Relaxed structures: VCo3

Films of VCo3 with (0001) faces were cut to different thicknesses. Each has the bulk's composition, and bare surfaces. The in-plane lattice was held at the bulk's, and all atoms relaxed.

VCo3 (P63/mmc), relaxed in PBEsol:
{"group": "P6_3/mmc", "cell": {"a": 4.909, "c": 11.968}, "sites": [["Co", "6h", 0.0092, 0.5046, 0.75], ["Co", "12k", 0.1661, 0.3321, 0.5826], ["V", "2b", 0, 0, 0.25], ["V", "4f", "1/3", "2/3", 0.0889]]}

The (0001) surface of VCo3 (P63/mmc), 6.0 Å film, spin-polarized, relaxed in PBEsol (doubtful):
12
Lattice="4.9094 0 0 -2.4547 4.2516 0 0 0 17.0061" pbc="T T F"
Co 0 1.412 6.523
Co -1.232 3.546 6.523
Co 1.232 3.546 6.523
V 2.455 1.417 6.605
V 0 0 8.503
Co -1.212 2.135 8.503
Co 1.212 2.135 8.503
Co 0 4.234 8.503
V 2.455 1.417 10.401
Co 0 1.412 10.483
Co -1.232 3.546 10.483
Co 1.232 3.546 10.483

The (0001) surface of VCo3 (P63/mmc), 6.0 Å film, spin-polarized, relaxed in r2SCAN (doubtful):
12
Lattice="4.9231 0 0 -2.4616 4.2636 0 0 0 17.0061" pbc="T T F"
Co 0 1.422 6.489
V 2.462 1.421 6.509
Co -1.23 3.552 6.489
Co 1.23 3.552 6.489
V 0 0 8.503
Co -1.215 2.141 8.503
Co 1.215 2.141 8.503
Co 0 4.246 8.503
Co 0 1.422 10.517
V 2.462 1.421 10.497
Co -1.23 3.552 10.517
Co 1.23 3.552 10.517

The (0001) surface of VCo3 (P63/mmc), 12.0 Å film, spin-polarized, relaxed in PBEsol (doubtful):
24
Lattice="4.9094 0 0 -2.4547 4.2516 0 0 0 22.99" pbc="T T F"
Co 0 1.415 6.51
Co -1.229 3.544 6.51
Co 1.229 3.544 6.51
V 2.455 1.417 6.627
V 0 0 8.454
Co -1.209 2.137 8.48
Co 1.209 2.137 8.48
Co 0 4.23 8.48
Co 0 1.416 10.495
V 2.455 1.417 10.487
Co -1.228 3.544 10.495
Co 1.228 3.544 10.495
Co 1.226 0.708 12.495
Co 3.683 0.708 12.495
V 0 2.834 12.503
Co 2.455 2.835 12.495
V 0 0 14.536
Co 2.455 0.022 14.51
Co 1.246 2.115 14.51
Co 3.663 2.115 14.51
V 0 2.834 16.363
Co 1.225 0.707 16.48
Co 3.684 0.707 16.48
Co 2.455 2.837 16.48

The (0001) surface of VCo3 (P63/mmc), 12.0 Å film, spin-polarized, relaxed in r2SCAN (doubtful):
24
Lattice="4.9231 0 0 -2.4616 4.2636 0 0 0 22.99" pbc="T T F"
Co 0 1.421 6.438
Co -1.231 3.553 6.438
Co 1.231 3.553 6.438
V 2.462 1.421 6.477
V 0 0 8.425
Co -1.21 2.144 8.421
Co 1.21 2.144 8.421
Co 0 4.24 8.421
Co 0 1.421 10.484
V 2.462 1.421 10.491
Co -1.231 3.553 10.484
Co 1.231 3.553 10.484
Co 1.23 0.71 12.506
Co 3.693 0.71 12.506
V 0 2.842 12.499
Co 2.462 2.843 12.506
V 0 0 14.565
Co 2.462 0.024 14.569
Co 1.251 2.12 14.569
Co 3.672 2.12 14.569
V 0 2.842 16.513
Co 1.231 0.711 16.552
Co 3.692 0.711 16.552
Co 2.462 2.842 16.552

The (0001) surface of VCo3 (P63/mmc), 18.0 Å film, spin-polarized, relaxed in PBEsol (doubtful):
36
Lattice="4.9094 0 0 -2.4547 4.2516 0 0 0 28.974" pbc="T T F"
Co 0 1.413 6.521
Co -1.231 3.545 6.521
Co 1.231 3.545 6.521
V 2.455 1.417 6.638
V 0 0 8.473
Co -1.207 2.138 8.491
Co 1.207 2.138 8.491
Co 0 4.228 8.491
Co 0 1.418 10.504
V 2.455 1.417 10.471
Co -1.227 3.543 10.504
Co 1.227 3.543 10.504
Co 1.222 0.706 12.487
Co 3.687 0.706 12.487
Co 2.455 2.84 12.487
V 0 2.834 12.553
V 0 0 14.487
Co 2.455 0.039 14.487
Co 1.261 2.106 14.487
Co 3.648 2.106 14.487
V 0 2.834 16.421
Co 1.222 0.706 16.487
Co 3.687 0.706 16.487
Co 2.455 2.84 16.487
Co 0 1.418 18.47
V 2.455 1.417 18.503
Co -1.227 3.543 18.47
Co 1.227 3.543 18.47
V 0 0 20.501
Co -1.207 2.138 20.483
Co 1.207 2.138 20.483
Co 0 4.228 20.483
V 2.455 1.417 22.336
Co 0 1.413 22.453
Co -1.231 3.545 22.453
Co 1.231 3.545 22.453

The (0001) surface of VCo3 (P63/mmc), 18.0 Å film, spin-polarized, relaxed in r2SCAN (doubtful):
36
Lattice="4.9231 0 0 -2.4616 4.2636 0 0 0 28.974" pbc="T T F"
Co 0 1.421 6.38
V 2.462 1.421 6.421
Co -1.231 3.553 6.38
Co 1.231 3.553 6.38
V 0 0 8.371
Co -1.209 2.144 8.365
Co 1.209 2.144 8.365
Co 0 4.239 8.365
Co 0 1.42 10.43
V 2.462 1.421 10.407
Co -1.232 3.554 10.43
Co 1.232 3.554 10.43
Co 1.231 0.71 12.444
Co 3.693 0.71 12.444
Co 2.462 2.843 12.444
V 0 2.842 12.52
V 0 0 14.487
Co 2.462 0.034 14.487
Co 1.26 2.115 14.487
Co 3.663 2.115 14.487
Co 1.231 0.71 16.53
Co 3.693 0.71 16.53
V 0 2.842 16.454
Co 2.462 2.843 16.53
Co 0 1.42 18.544
Co -1.232 3.554 18.544
Co 1.232 3.554 18.544
V 2.462 1.421 18.567
V 0 0 20.603
Co -1.209 2.144 20.609
Co 1.209 2.144 20.609
Co 0 4.239 20.609
Co 0 1.421 22.594
V 2.462 1.421 22.553
Co -1.231 3.553 22.594
Co 1.231 3.553 22.594
